Relaxed structures: W2NiCuAl4

One point defect at a time was put into W2NiCuAl4: Ni vacancy; Cu vacancy; Ni-on-Cu antisite. The perfect cell has 32 atoms. Its lattice was held, and the atoms relaxed.

A neutral Ni vacancy in W2NiCuAl4 (P4/mmm), 32-atom cell, relaxed in PBEsol (VASP):
{"group": "I4/mmm", "cell": {"a": 7.613, "c": 15.29}, "sites": [["Al", "16n", 0, 0.2495, 0.1231], ["Al", "16n", 0, 0.2505, 0.3767], ["Cu", "8f", 0.25, 0.25, 0.25], ["Ni", "2b", 0, 0, 0.5], ["Ni", "4c", 0, 0.5, 0], ["W", "4d", 0, 0.5, 0.25], ["W", "4e", 0, 0, 0.2503], ["W", "8h", 0.2492, 0.2492, 0.5]]}

A neutral Cu vacancy in W2NiCuAl4 (P4/mmm), 32-atom cell, relaxed in PBEsol (VASP):
{"group": "I4/mmm", "cell": {"a": 7.613, "c": 15.29}, "sites": [["Al", "16n", 0, 0.249, 0.1256], ["Al", "16n", 0, 0.2494, 0.3728], ["Cu", "2b", 0, 0, 0.5], ["Cu", "4c", 0, 0.5, 0], ["Ni", "8f", 0.25, 0.25, 0.25], ["W", "4d", 0, 0.5, 0.25], ["W", "4e", 0, 0, 0.2491], ["W", "8h", 0.2489, 0.2489, 0.5]]}

A neutral Ni-on-Cu antisite in W2NiCuAl4 (P4/mmm), 32-atom cell, relaxed in PBEsol (VASP):
{"group": "I4/mmm", "cell": {"a": 7.613, "c": 15.29}, "sites": [["Al", "16n", 0, 0.2492, 0.3731], ["Al", "16n", 0, 0.25, 0.1256], ["Cu", "2b", 0, 0, 0.5], ["Cu", "4c", 0, 0.5, 0], ["Ni", "2a", 0, 0, 0], ["Ni", "8f", 0.25, 0.25, 0.25], ["W", "4d", 0, 0.5, 0.25], ["W", "4e", 0, 0, 0.2487], ["W", "8h", 0.2495, 0.2495, 0.5]]}
